Relaxed structures from a DFT study of Cl on Sb's site in AlSb (F-43m)

They can include metastable forms and reference structures, such as a clean host or a free molecule. Learned potentials proposed many of the starting structures, and made any amorphous part.

A periodic cell (Al27ClSb26, charge +2), relaxed in r2SCAN+rVV10 with forces of up to 0.12 eV/Å left:
54
Lattice="9.2372 0 -9.2372 0 9.2372 -9.2372 9.2372 9.2372 0" pbc="T T T"
Cl 10.815 10.389 -17.027
Sb 13.896 13.893 -16.873
Sb 16.96 16.942 -16.891
Sb 10.726 7.698 -13.876
Sb 13.822 10.77 -13.894
Sb 7.663 10.743 -13.824
Sb 16.926 13.842 -13.842
Sb 10.848 13.907 -13.8
Sb 13.873 16.942 -13.85
Al 9.255 9.247 -12.287
Al 12.328 12.282 -12.293
Al 15.399 15.39 -12.318
Sb 10.718 4.652 -10.82
Sb 7.692 7.703 -10.791
Sb 13.852 7.707 -10.771
Sb 4.635 10.733 -10.799
Sb 10.779 10.782 -10.761
Sb 13.878 13.837 -10.791
Sb 7.706 13.859 -10.764
Sb 10.826 16.925 -10.768
Sb 16.986 10.763 -10.731
Al 9.246 6.21 -9.235
Al 0.054 9.173 -9.208
Al 6.193 9.24 -9.228
Al 12.317 9.241 -9.239
Al 9.24 12.314 -9.233
Al 15.382 12.277 -9.245
Al 12.323 15.336 -9.25
Sb 7.648 4.665 -7.761
Sb 4.611 7.685 -7.756
Sb 10.776 7.725 -7.698
Sb 7.706 10.783 -7.698
Sb 13.84 10.781 -7.701
Sb 10.778 13.842 -7.7
Al 12.314 6.214 -6.165
Al 3.085 9.145 -6.174
Al 9.233 9.244 -6.161
Al 15.369 9.245 -6.179
Al 12.312 12.314 -6.161
Al 9.232 15.344 -6.157
Al 6.133 6.186 -6.139
Al 6.179 12.289 -6.149
Al 8.951 3.404 -5.861
Sb 4.604 4.624 -4.627
Sb 7.702 7.707 -4.625
Sb 10.774 10.778 -4.635
Al 6.146 3.121 -3.069
Al 3.095 6.188 -3.1
Al 9.216 6.187 -3.053
Al 6.165 9.22 -3.073
Al 12.3 9.235 -3.116
Al 9.23 12.282 -3.098
Al 3.306 3.323 -0.226
Al 6.184 6.19 -0.015

A periodic cell (Al27ClSb26), relaxed in r2SCAN+rVV10:
54
Lattice="9.2372 0 -9.2372 0 9.2372 -9.2372 9.2372 9.2372 0" pbc="T T T"
Cl 10.791 9.707 -16.93
Sb 13.805 13.931 -16.884
Sb 16.867 16.834 -16.888
Al 6.259 9.344 -15.379
Al 15.348 12.333 -15.41
Sb 7.935 10.984 -14.099
Sb 13.788 10.739 -13.929
Sb 10.835 13.935 -13.908
Sb 10.731 7.596 -13.782
Sb 16.889 13.824 -13.815
Sb 13.921 17.119 -13.792
Al 9.222 9.35 -12.419
Al 12.308 12.335 -12.366
Al 9.254 3.104 -12.271
Al 6.157 6.217 -12.319
Al 15.407 9.261 -12.309
Al 6.155 12.257 -12.317
Al 3.095 9.343 -12.218
Sb 7.622 7.894 -10.852
Sb 13.865 7.724 -10.775
Sb 10.787 10.802 -10.806
Sb 7.684 13.832 -10.795
Sb 13.901 13.824 -10.822
Sb 10.822 16.833 -10.847
Sb 10.718 4.712 -10.729
Sb 17.022 10.751 -10.694
Sb 4.373 10.983 -10.538
Al 9.159 6.352 -9.316
Al 6.052 9.349 -9.253
Al 12.338 15.313 -9.259
Al 9.187 18.161 -9.289
Al 6.209 3.103 -9.223
Al 12.326 9.281 -9.242
Al 9.23 12.307 -9.248
Al 11.787 3.294 -8.722
Sb 7.748 4.71 -7.756
Sb 4.692 7.593 -7.745
Sb 10.779 7.761 -7.702
Sb 7.672 10.801 -7.693
Sb 13.887 10.805 -7.705
Sb 10.776 13.827 -7.698
Al 9.747 3.295 -6.678
Al 3.089 3.074 -6.15
Al 9.238 9.279 -6.156
Al 6.209 6.122 -6.126
Al 12.39 6.336 -6.091
Al 3.144 8.914 -6.095
Al 9.219 15.315 -6.135
Sb 4.634 4.601 -4.604
Sb 7.703 7.724 -4.615
Sb 10.771 10.805 -4.592
Al 9.214 6.115 -3.127
Al 3.112 6.123 -3.028
Al 6.116 6.114 -0.027

A periodic cell (Al27ClSb26, charge -2), relaxed in r2SCAN+rVV10 with forces of up to 0.19 eV/Å left:
54
Lattice="9.2372 0 -9.2372 0 9.2372 -9.2372 9.2372 9.2372 0" pbc="T T T"
Sb 13.863 13.867 -16.923
Sb 16.847 16.898 -16.892
Al 9.715 10.946 -15.879
Al 15.37 12.3 -15.36
Al 9.188 6.171 -15.342
Al 11.948 9.583 -15.262
Al 12.195 15.277 -15.34
Al 15.287 18.381 -15.317
Sb 7.803 10.632 -13.964
Sb 10.592 13.622 -14.01
Sb 10.739 7.676 -13.776
Sb 13.822 10.81 -13.781
Sb 16.885 13.866 -13.806
Sb 13.716 16.856 -13.8
Al 15.4 9.252 -12.306
Al 18.438 12.301 -12.289
Al 12.253 12.41 -12.306
Al 9.361 15.416 -12.34
Al 9.159 9.147 -12.208
Al 3.042 9.268 -12.246
Al 15.323 15.39 -12.246
Sb 4.903 10.831 -11.072
Sb 10.768 4.646 -10.804
Sb 13.849 7.705 -10.765
Sb 10.749 10.767 -10.767
Sb 7.753 13.9 -10.807
Sb 16.87 10.81 -10.731
Sb 13.756 13.915 -10.681
Sb 7.635 7.625 -10.641
Sb 10.64 17.127 -10.625
Al 6.145 3.175 -9.179
Al 3.02 6.317 -9.178
Al 12.295 9.241 -9.213
Al 6.085 9.278 -9.208
Al 9.239 12.334 -9.226
Al 6.16 15.384 -9.245
Al 9.189 6.052 -9.131
Al 9.111 0.322 -8.86
Cl 2.546 10.715 -8.766
Sb 10.761 7.674 -7.682
Sb 7.69 10.793 -7.684
Sb 13.85 10.77 -7.671
Sb 10.754 13.904 -7.669
Sb 4.467 7.899 -7.568
Sb 7.858 4.393 -7.536
Al 6.189 6.185 -6.278
Al 3.07 3.093 -6.156
Al 9.221 9.226 -6.141
Sb 4.656 4.663 -4.681
Sb 7.69 7.68 -4.604
Sb 10.761 10.793 -4.61
Al 6.412 3.156 -3.331
Al 3.099 6.16 -3.094
Al 3.451 3.271 -0.385

A periodic cell (Al27ClSb26, charge -4), relaxed in r2SCAN+rVV10 with forces of up to 0.15 eV/Å left:
54
Lattice="9.2372 0 -9.2372 0 9.2372 -9.2372 9.2372 9.2372 0" pbc="T T T"
Al 9.503 9.518 -17.667
Sb 13.895 13.891 -16.92
Sb 16.88 16.905 -16.839
Al 9.725 11.549 -15.888
Al 11.515 9.492 -15.659
Al 12.219 15.303 -15.359
Al 15.261 12.192 -15.34
Al 18.361 15.332 -15.28
Al 15.332 18.401 -15.297
Sb 13.594 10.603 -13.983
Sb 7.85 10.717 -14.003
Sb 10.594 13.703 -14.007
Sb 10.696 7.65 -13.789
Sb 16.848 13.712 -13.777
Sb 13.757 16.857 -13.792
Al 12.25 12.313 -12.416
Al 12.314 6.195 -12.32
Al 9.144 9.156 -12.257
Al 15.402 9.415 -12.324
Al 15.325 15.31 -12.255
Al 9.396 15.482 -12.318
Al 3.041 9.218 -12.215
Al 18.413 12.198 -12.188
Sb 4.907 10.822 -11.078
Sb 10.76 4.644 -10.803
Sb 13.872 7.752 -10.786
Sb 10.725 10.768 -10.779
Sb 7.751 13.939 -10.809
Sb 7.63 7.616 -10.691
Sb 13.785 13.763 -10.73
Sb 10.672 17.096 -10.57
Sb 17.049 10.617 -10.525
Al 6.239 3.089 -9.187
Al 3.071 6.214 -9.235
Al 15.42 6.209 -9.225
Al 6.062 9.227 -9.217
Al 12.306 9.259 -9.224
Al 9.214 12.342 -9.227
Al 9.193 6.075 -9.144
Cl 2.639 10.811 -8.778
Sb 10.763 7.695 -7.686
Sb 7.663 10.772 -7.695
Sb 10.741 13.894 -7.657
Sb 4.421 7.865 -7.616
Sb 13.858 10.775 -7.647
Sb 7.81 4.494 -7.529
Al 6.149 6.256 -6.302
Al 3.069 3.104 -6.129
Al 9.202 9.223 -6.125
Sb 4.655 4.696 -4.665
Sb 7.659 7.711 -4.573
Sb 10.769 10.773 -4.584
Al 6.413 3.153 -3.327
Al 3.508 3.346 -0.422

A periodic cell (Al27ClSb26, charge -3, net moment 1 μB), relaxed in r2SCAN+rVV10 with forces of up to 0.23 eV/Å left:
54
Lattice="9.2372 0 -9.2372 0 9.2372 -9.2372 9.2372 9.2372 0" pbc="T T T"
Al 9.244 9.605 -17.945
Sb 13.874 13.872 -16.926
Sb 16.863 16.918 -16.883
Al 9.736 11.254 -15.886
Al 11.784 9.593 -15.396
Al 15.337 12.266 -15.353
Al 12.195 15.274 -15.351
Al 9.168 6.165 -15.321
Al 15.303 18.39 -15.313
Sb 7.839 10.654 -13.993
Sb 10.568 13.639 -14.032
Sb 13.749 10.741 -13.851
Sb 10.738 7.668 -13.772
Sb 16.875 13.822 -13.8
Sb 13.724 16.852 -13.802
Al 12.245 12.383 -12.357
Al 15.394 9.286 -12.319
Al 18.421 12.263 -12.262
Al 9.39 15.441 -12.324
Al 9.158 9.147 -12.225
Al 3.034 9.245 -12.233
Al 15.32 15.364 -12.249
Sb 4.917 10.814 -11.086
Sb 10.764 4.617 -10.786
Sb 13.853 7.71 -10.77
Sb 10.743 10.771 -10.772
Sb 7.755 13.913 -10.812
Sb 7.638 7.613 -10.652
Sb 16.914 10.745 -10.674
Sb 13.755 13.868 -10.701
Sb 10.632 17.135 -10.592
Al 6.176 3.156 -9.184
Al 3.031 6.295 -9.197
Al 6.073 9.249 -9.205
Al 12.299 9.247 -9.219
Al 9.23 12.338 -9.224
Al 6.176 15.404 -9.235
Al 9.186 6.041 -9.123
Cl 2.656 10.696 -8.748
Sb 10.76 7.678 -7.687
Sb 7.68 10.78 -7.687
Sb 13.851 10.775 -7.666
Sb 10.746 13.907 -7.663
Sb 4.436 7.895 -7.567
Sb 7.838 4.421 -7.508
Al 6.154 6.207 -6.301
Al 3.067 3.099 -6.148
Al 9.206 9.212 -6.133
Sb 4.658 4.666 -4.668
Sb 7.673 7.671 -4.595
Sb 10.758 10.781 -4.606
Al 6.429 3.143 -3.34
Al 3.085 6.151 -3.08
Al 3.483 3.269 -0.393

A periodic cell (Al27ClSb26, charge -1, net moment 1 μB), relaxed in r2SCAN+rVV10 with forces of up to 0.18 eV/Å left:
54
Lattice="9.2372 0 -9.2372 0 9.2372 -9.2372 9.2372 9.2372 0" pbc="T T T"
Al 9.202 9.544 -18.098
Sb 13.918 13.9 -16.96
Sb 16.901 16.952 -16.847
Al 9.565 11.341 -15.686
Al 15.378 12.302 -15.387
Al 12.227 15.267 -15.384
Al 9.2 6.145 -15.341
Al 11.906 9.565 -15.342
Al 15.275 18.391 -15.299
Sb 10.637 13.611 -14.016
Sb 7.719 10.644 -13.867
Sb 10.703 7.715 -13.8
Sb 13.805 10.793 -13.849
Sb 16.889 13.845 -13.813
Sb 13.716 16.833 -13.8
Al 9.322 15.391 -12.355
Al 3.033 9.243 -12.259
Al 18.468 12.305 -12.305
Al 12.273 12.356 -12.314
Al 15.331 15.368 -12.256
Al 9.139 9.146 -12.181
Sb 4.854 10.791 -11.023
Sb 10.795 4.676 -10.849
Sb 13.871 7.73 -10.78
Sb 10.753 10.754 -10.766
Sb 7.756 13.894 -10.791
Sb 16.932 10.804 -10.725
Sb 13.776 13.874 -10.702
Sb 7.627 7.592 -10.63
Sb 10.665 17.074 -10.638
Al 6.151 3.122 -9.196
Al 3.032 6.258 -9.193
Al 6.085 9.247 -9.194
Al 12.3 9.229 -9.217
Al 9.24 12.315 -9.224
Al 9.223 6.034 -9.148
Cl 2.42 10.808 -8.659
Sb 10.769 7.659 -7.689
Sb 7.687 10.774 -7.691
Sb 13.848 10.756 -7.672
Sb 10.753 13.882 -7.673
Sb 7.864 4.364 -7.567
Sb 4.452 7.857 -7.586
Al 6.188 6.16 -6.249
Al 9.232 9.219 -6.159
Al 12.306 12.317 -6.16
Sb 4.637 4.657 -4.678
Sb 7.698 7.679 -4.624
Sb 10.766 10.775 -4.62
Al 6.334 3.167 -3.252
Al 3.115 6.218 -3.129
Al 6.178 9.264 -3.09
Al 3.45 3.289 -0.393
Al 6.218 6.215 -0.021

A periodic cell (Al27ClSb26, charge +1, net moment 1 μB), relaxed in r2SCAN+rVV10 with forces of up to 0.16 eV/Å left:
54
Lattice="9.2372 0 -9.2372 0 9.2372 -9.2372 9.2372 9.2372 0" pbc="T T T"
Cl 10.76 10.332 -16.953
Sb 13.88 13.899 -16.901
Sb 16.94 16.926 -16.895
Sb 10.733 7.689 -13.861
Sb 7.703 10.796 -13.865
Sb 13.814 10.776 -13.898
Sb 16.925 13.836 -13.841
Sb 10.814 13.9 -13.829
Sb 13.874 16.96 -13.839
Al 6.164 6.159 -12.317
Al 15.4 9.244 -12.315
Al 9.236 9.262 -12.312
Al 12.314 12.308 -12.312
Sb 10.749 4.663 -10.799
Sb 7.686 7.725 -10.792
Sb 13.857 7.717 -10.777
Sb 4.608 10.797 -10.773
Sb 10.78 10.782 -10.774
Sb 13.877 13.838 -10.79
Sb 7.704 13.864 -10.771
Sb 10.819 16.926 -10.773
Sb 16.987 10.773 -10.728
Al 9.234 6.208 -9.245
Al 12.318 9.246 -9.236
Al 6.165 9.263 -9.244
Al 9.234 12.311 -9.242
Al 15.399 12.304 -9.231
Al 12.324 15.346 -9.246
Al 9.263 18.383 -9.213
Sb 7.679 4.661 -7.731
Sb 4.617 7.691 -7.746
Sb 10.779 7.718 -7.697
Sb 7.7 10.783 -7.697
Sb 13.854 10.783 -7.699
Sb 10.776 13.838 -7.702
Al 6.154 0.019 -6.157
Al 3.081 3.077 -6.158
Al 3.074 9.134 -6.167
Al 9.239 9.246 -6.16
Al 6.161 12.308 -6.163
Al 9.232 15.347 -6.154
Al 9.15 3.233 -6.068
Al 6.146 6.183 -6.146
Al 12.327 6.208 -6.149
Sb 4.611 4.63 -4.629
Sb 7.699 7.715 -4.621
Sb 10.776 10.783 -4.624
Al 3.081 0.02 -3.086
Al 0.01 3.07 -3.077
Al 6.156 3.114 -3.082
Al 3.097 6.183 -3.093
Al 9.222 6.181 -3.066
Al 3.163 3.226 -0.082
Al 6.171 6.181 -0.017

A periodic cell (Al27ClSb26, charge +2), relaxed in r2SCAN+rVV10 with forces of up to 0.10 eV/Å left:
54
Lattice="9.2372 0 -9.2372 0 9.2372 -9.2372 9.2372 9.2372 0" pbc="T T T"
Cl 10.4 10.736 -16.958
Sb 13.958 13.899 -16.855
Sb 16.961 16.942 -16.874
Al 12.325 15.402 -15.378
Al 15.367 18.456 -15.374
Sb 7.728 10.72 -13.863
Sb 10.79 13.804 -13.902
Sb 10.766 7.649 -13.82
Sb 13.928 10.846 -13.81
Sb 16.963 13.874 -13.827
Sb 13.85 16.924 -13.821
Al 6.167 6.161 -12.301
Al 9.274 9.239 -12.28
Al 6.233 12.328 -12.332
Al 12.307 12.32 -12.295
Al 9.272 15.392 -12.312
Sb 10.748 4.635 -10.808
Sb 7.717 7.696 -10.778
Sb 13.887 7.695 -10.759
Sb 4.699 10.73 -10.803
Sb 10.816 10.762 -10.76
Sb 16.945 10.816 -10.76
Sb 7.753 13.85 -10.767
Sb 13.844 13.876 -10.786
Sb 10.791 16.987 -10.713
Al 9.182 0.023 -9.2
Al 9.26 6.184 -9.225
Al 6.239 9.246 -9.205
Al 12.342 9.22 -9.223
Al 9.283 12.305 -9.237
Al 15.353 12.315 -9.249
Al 6.232 15.416 -9.249
Al 12.301 15.376 -9.226
Sb 7.706 4.599 -7.756
Sb 4.684 7.649 -7.739
Sb 10.809 7.687 -7.691
Sb 7.775 10.767 -7.683
Sb 13.87 10.763 -7.693
Sb 10.81 13.828 -7.684
Al 3.114 3.061 -6.151
Al 9.172 3.058 -6.184
Al 6.263 12.298 -6.155
Al 9.27 15.352 -6.169
Al 6.219 6.124 -6.133
Al 9.282 9.21 -6.143
Al 3.399 8.961 -5.865
Sb 4.656 4.596 -4.62
Sb 7.734 7.691 -4.611
Sb 10.807 10.77 -4.625
Al 3.074 0.003 -3.072
Al 3.151 6.138 -3.068
Al 6.205 9.209 -3.054
Al 9.259 12.283 -3.107
Al 3.415 3.388 -0.275

A periodic cell (Al27ClSb26, charge +2), relaxed in r2SCAN+rVV10 with forces of up to 0.10 eV/Å left:
54
Lattice="9.2372 0 -9.2372 0 9.2372 -9.2372 9.2372 9.2372 0" pbc="T T T"
Cl 10.877 10.627 -17.243
Sb 13.855 13.813 -16.922
Sb 17.004 16.966 -16.926
Al 12.35 15.408 -15.414
Sb 16.956 13.871 -13.864
Sb 13.902 16.923 -13.877
Sb 10.772 7.68 -13.842
Sb 7.681 10.736 -13.806
Sb 13.902 10.822 -13.826
Sb 10.869 13.898 -13.79
Al 6.19 6.162 -12.322
Al 9.289 9.25 -12.278
Al 6.149 12.334 -12.277
Al 12.337 12.293 -12.252
Al 9.231 15.411 -12.279
Sb 10.755 4.588 -10.763
Sb 7.734 7.69 -10.789
Sb 13.875 7.692 -10.754
Sb 4.641 10.708 -10.779
Sb 16.973 10.812 -10.768
Sb 7.719 13.846 -10.754
Sb 13.9 13.862 -10.78
Sb 10.85 16.928 -10.782
Sb 10.804 10.772 -10.732
Al 9.27 6.18 -9.228
Al 6.232 9.233 -9.234
Al 12.339 9.219 -9.216
Al 9.254 12.307 -9.218
Al 15.38 12.286 -9.229
Al 12.326 15.343 -9.239
Al 6.182 15.389 -9.232
Sb 4.655 7.67 -7.754
Sb 7.665 4.654 -7.744
Sb 10.797 7.697 -7.684
Sb 7.732 10.768 -7.683
Sb 13.859 10.771 -7.686
Sb 10.803 13.833 -7.692
Al 9.267 9.232 -6.151
Al 15.41 9.236 -6.184
Al 6.21 12.315 -6.165
Al 9.271 15.371 -6.176
Al 3.097 3.07 -6.148
Al 6.159 6.169 -6.111
Al 3.281 9.072 -6.006
Al 8.965 3.401 -5.841
Sb 4.623 4.611 -4.605
Sb 7.727 7.702 -4.612
Sb 10.799 10.771 -4.623
Al 12.345 9.217 -3.13
Al 9.255 12.312 -3.116
Al 3.113 6.137 -3.041
Al 6.194 9.203 -3.049
Al 3.12 3.051 -0.069
Al 9.286 9.223 -0.064

A periodic cell (Al27ClSb26, charge +1, net moment 1 μB), relaxed in r2SCAN+rVV10 with forces of up to 0.16 eV/Å left:
54
Lattice="9.2372 0 -9.2372 0 9.2372 -9.2372 9.2372 9.2372 0" pbc="T T T"
Cl 10.515 10.659 -17.034
Sb 13.896 13.88 -16.919
Sb 16.947 16.956 -16.922
Sb 10.769 7.71 -13.861
Sb 7.713 10.77 -13.871
Sb 10.797 13.855 -13.881
Sb 16.96 13.892 -13.854
Sb 13.861 16.953 -13.854
Sb 13.899 10.841 -13.837
Al 6.174 6.187 -12.324
Al 9.259 9.264 -12.306
Al 12.32 12.341 -12.303
Sb 10.79 4.642 -10.791
Sb 7.718 7.718 -10.786
Sb 13.87 7.713 -10.783
Sb 4.655 10.783 -10.788
Sb 10.801 10.791 -10.774
Sb 16.95 10.826 -10.779
Sb 7.728 13.87 -10.779
Sb 13.862 13.898 -10.79
Sb 10.792 16.985 -10.76
Al 3.074 6.17 -9.242
Al 9.262 6.187 -9.247
Al 12.332 9.243 -9.241
Al 6.208 9.268 -9.238
Al 18.44 9.251 -9.242
Al 9.262 12.328 -9.242
Al 15.379 12.34 -9.25
Sb 7.712 4.631 -7.734
Sb 4.647 7.709 -7.736
Sb 10.798 7.711 -7.702
Sb 7.739 10.794 -7.693
Sb 13.864 10.792 -7.712
Sb 10.798 13.862 -7.703
Al 3.098 3.086 -6.165
Al 0.021 6.16 -6.181
Al 6.184 6.167 -6.155
Al 12.336 6.178 -6.164
Al 9.268 9.245 -6.159
Al 15.386 9.252 -6.165
Al 6.214 12.34 -6.166
Al 9.187 3.105 -6.147
Al 3.227 9.145 -6.041
Sb 4.638 4.627 -4.635
Sb 7.721 7.714 -4.626
Sb 10.794 10.795 -4.625
Al 3.093 0.026 -3.086
Al 0.025 3.1 -3.097
Al 6.191 3.109 -3.094
Al 3.116 6.172 -3.098
Al 9.253 6.176 -3.082
Al 6.189 9.235 -3.072
Al 3.179 3.165 -0.084
Al 6.184 6.176 -0.023

A periodic cell (Al27ClSb26, charge +1, net moment 1 μB), relaxed in r2SCAN+rVV10 with forces of up to 0.21 eV/Å left:
54
Lattice="9.2372 0 -9.2372 0 9.2372 -9.2372 9.2372 9.2372 0" pbc="T T T"
Cl 10.744 10.782 -17.418
Sb 13.811 13.83 -16.936
Sb 16.981 16.998 -16.925
Sb 16.919 13.889 -13.876
Sb 13.854 16.938 -13.882
Sb 10.751 7.693 -13.833
Sb 7.676 10.777 -13.823
Sb 13.874 10.825 -13.821
Sb 10.777 13.89 -13.835
Al 6.154 6.184 -12.321
Al 12.328 6.159 -12.299
Al 15.404 9.233 -12.301
Al 9.236 9.26 -12.291
Al 12.304 12.346 -12.295
Sb 10.734 4.629 -10.794
Sb 7.693 7.711 -10.772
Sb 13.851 7.714 -10.764
Sb 4.61 10.744 -10.787
Sb 10.781 10.795 -10.767
Sb 16.929 10.828 -10.787
Sb 7.69 13.874 -10.76
Sb 13.863 13.88 -10.779
Sb 10.801 16.95 -10.772
Al 6.149 3.105 -9.226
Al 9.228 6.179 -9.225
Al 15.393 6.177 -9.23
Al 6.174 9.254 -9.225
Al 12.317 9.258 -9.229
Al 9.237 12.33 -9.239
Al 12.313 15.389 -9.23
Sb 7.698 4.632 -7.691
Sb 4.622 7.703 -7.712
Sb 10.774 7.72 -7.704
Sb 7.704 10.797 -7.697
Sb 13.862 10.793 -7.698
Sb 10.788 13.85 -7.699
Al 6.156 0.023 -6.157
Al 3.086 3.084 -6.155
Al 12.295 6.172 -6.166
Al 9.239 9.252 -6.164
Al 6.161 12.326 -6.169
Al 9.252 15.394 -6.177
Al 9.151 3.133 -6.072
Al 6.156 6.16 -6.139
Al 3.236 9.1 -5.983
Sb 4.61 4.626 -4.608
Sb 7.698 7.719 -4.623
Sb 10.776 10.786 -4.63
Al 6.145 3.1 -3.057
Al 9.216 6.183 -3.063
Al 12.311 9.235 -3.113
Al 9.226 12.332 -3.125
Al 3.1 3.11 -0.136
Al 9.227 9.251 -0.1

A periodic cell (Al27ClSb26, charge -1, net moment 1 μB), relaxed in r2SCAN+rVV10:
54
Lattice="9.2372 0 -9.2372 0 9.2372 -9.2372 9.2372 9.2372 0" pbc="T T T"
Cl 10.731 12.03 -16.995
Sb 13.963 13.921 -16.892
Sb 17.021 16.887 -16.89
Al 12.345 15.415 -15.379
Al 15.441 18.425 -15.408
Sb 13.616 10.518 -14.103
Sb 10.739 7.649 -13.933
Sb 7.758 10.786 -13.908
Sb 16.895 13.665 -13.812
Sb 10.833 13.922 -13.76
Sb 13.903 16.925 -13.82
Al 9.254 9.185 -12.351
Al 12.354 12.165 -12.42
Al 15.41 9.381 -12.313
Al 6.172 12.3 -12.318
Al 15.402 15.288 -12.317
Al 9.24 15.45 -12.258
Al 12.316 18.426 -12.282
Sb 10.745 4.693 -10.89
Sb 7.663 7.686 -10.812
Sb 13.901 7.718 -10.809
Sb 10.778 10.732 -10.794
Sb 13.909 13.663 -10.825
Sb 7.715 13.839 -10.773
Sb 4.579 10.791 -10.731
Sb 10.837 16.884 -10.702
Sb 17.192 10.524 -10.532
Al 12.407 3.379 -9.326
Al 9.227 6.173 -9.259
Al 12.337 9.205 -9.25
Al 15.508 12.167 -9.27
Al 12.397 15.245 -9.302
Al 6.126 9.19 -9.225
Al 9.246 12.274 -9.239
Al 6.229 15.449 -9.248
Al 0.57 9.169 -8.681
Sb 7.6 4.693 -7.74
Sb 4.546 7.657 -7.736
Sb 10.785 7.677 -7.702
Sb 7.689 10.735 -7.705
Sb 13.882 10.734 -7.695
Sb 10.788 13.809 -7.699
Al 2.533 9.182 -6.702
Al 9.238 9.208 -6.151
Al 12.33 12.275 -6.158
Al 9.162 3.376 -6.078
Al 6.106 6.22 -6.144
Al 6.061 12.164 -6.128
Al 9.179 15.242 -6.092
Sb 4.627 4.601 -4.626
Sb 7.68 7.721 -4.586
Sb 10.793 10.735 -4.604
Al 3.105 6.217 -3.145
Al 9.216 12.168 -2.979

A periodic cell (Al27ClSb26, charge -1, net moment 1 μB), relaxed in r2SCAN+rVV10:
54
Lattice="9.2372 0 -9.2372 0 9.2372 -9.2372 9.2372 9.2372 0" pbc="T T T"
Sb 13.911 13.951 -16.876
Sb 16.835 17.016 -16.885
Al 9.224 11.703 -15.948
Al 15.425 12.346 -15.37
Al 18.412 15.452 -15.421
Sb 10.5 13.629 -14.109
Sb 7.639 10.757 -13.957
Sb 10.762 7.784 -13.934
Sb 13.896 10.846 -13.781
Sb 16.931 13.914 -13.816
Sb 13.649 16.892 -13.801
Al 9.169 9.268 -12.363
Al 12.165 12.386 -12.426
Al 12.28 6.192 -12.331
Al 15.416 9.242 -12.281
Al 18.424 12.315 -12.277
Al 9.407 15.438 -12.278
Al 15.3 15.417 -12.313
Sb 4.743 10.77 -10.891
Sb 7.696 7.666 -10.802
Sb 13.812 7.729 -10.777
Sb 10.721 10.795 -10.813
Sb 7.724 13.932 -10.8
Sb 13.675 13.92 -10.825
Sb 10.793 4.576 -10.731
Sb 16.855 10.831 -10.723
Sb 10.568 17.222 -10.515
Al 15.414 6.226 -9.253
Al 9.205 12.344 -9.253
Al 3.397 12.414 -9.339
Al 15.252 12.405 -9.294
Al 12.2 15.519 -9.256
Al 9.194 6.111 -9.216
Al 6.188 9.225 -9.243
Al 12.249 9.264 -9.242
Al 9.111 0.524 -8.719
Cl 2.796 10.595 -7.946
Sb 7.69 4.515 -7.708
Sb 4.725 7.597 -7.702
Sb 10.728 7.693 -7.705
Sb 7.691 10.794 -7.69
Sb 13.787 10.803 -7.703
Sb 10.728 13.902 -7.701
Al 12.264 12.346 -6.16
Al 6.249 6.09 -6.12
Al 12.157 6.064 -6.124
Al 3.344 9.192 -6.103
Al 9.209 9.233 -6.136
Al 15.209 9.192 -6.085
Sb 4.589 4.639 -4.619
Sb 7.725 7.681 -4.559
Sb 10.736 10.804 -4.601
Al 6.242 3.137 -3.157
Al 2.957 0.017 -2.971

A periodic cell (Al27ClSb26, charge -2), relaxed in r2SCAN+rVV10 with forces of up to 0.26 eV/Å left:
54
Lattice="9.2372 0 -9.2372 0 9.2372 -9.2372 9.2372 9.2372 0" pbc="T T T"
Al 15.346 15.38 -18.367
Sb 13.685 13.588 -17.097
Sb 17.049 17.088 -17.097
Cl 9.53 10.627 -16.044
Al 9.268 6.31 -15.458
Al 12.341 15.246 -15.501
Al 15.402 12.379 -15.436
Al 15.446 18.455 -15.433
Sb 10.885 7.913 -14.034
Sb 13.883 16.828 -13.98
Sb 13.93 10.782 -13.871
Sb 10.76 13.819 -13.852
Sb 17.021 13.9 -13.943
Sb 7.388 10.8 -13.58
Al 9.252 9.259 -12.386
Al 15.448 15.369 -12.379
Al 12.382 18.368 -12.405
Al 9.278 3.154 -12.316
Al 12.172 6.2 -12.303
Al 15.41 9.239 -12.285
Al 12.345 12.276 -12.336
Al 9.235 15.378 -12.296
Sb 7.817 7.608 -10.833
Sb 13.851 7.665 -10.784
Sb 10.781 10.768 -10.78
Sb 16.976 10.806 -10.808
Sb 13.883 13.852 -10.818
Sb 10.802 16.921 -10.823
Sb 4.536 10.629 -10.686
Sb 7.667 13.88 -10.72
Sb 10.924 4.398 -10.623
Al 9.326 6.04 -9.273
Al 3.122 6.171 -9.279
Al 6.265 9.141 -9.303
Al 15.398 12.293 -9.26
Al 12.323 9.21 -9.244
Al 9.251 12.321 -9.228
Al 2.662 11.16 -8.82
Sb 7.63 4.661 -7.699
Sb 4.66 7.709 -7.729
Sb 10.784 7.655 -7.703
Sb 7.71 10.755 -7.713
Sb 13.851 10.771 -7.697
Sb 10.797 13.899 -7.712
Al 3.166 9.667 -6.569
Al 3.072 3.086 -6.159
Al 9.261 9.228 -6.163
Al 6.11 6.19 -6.128
Al 8.819 3.236 -5.819
Sb 4.54 4.668 -4.577
Sb 7.709 7.696 -4.606
Sb 10.8 10.761 -4.609
Al 5.913 3.155 -2.844
Al 0.44 0.434 -0.071
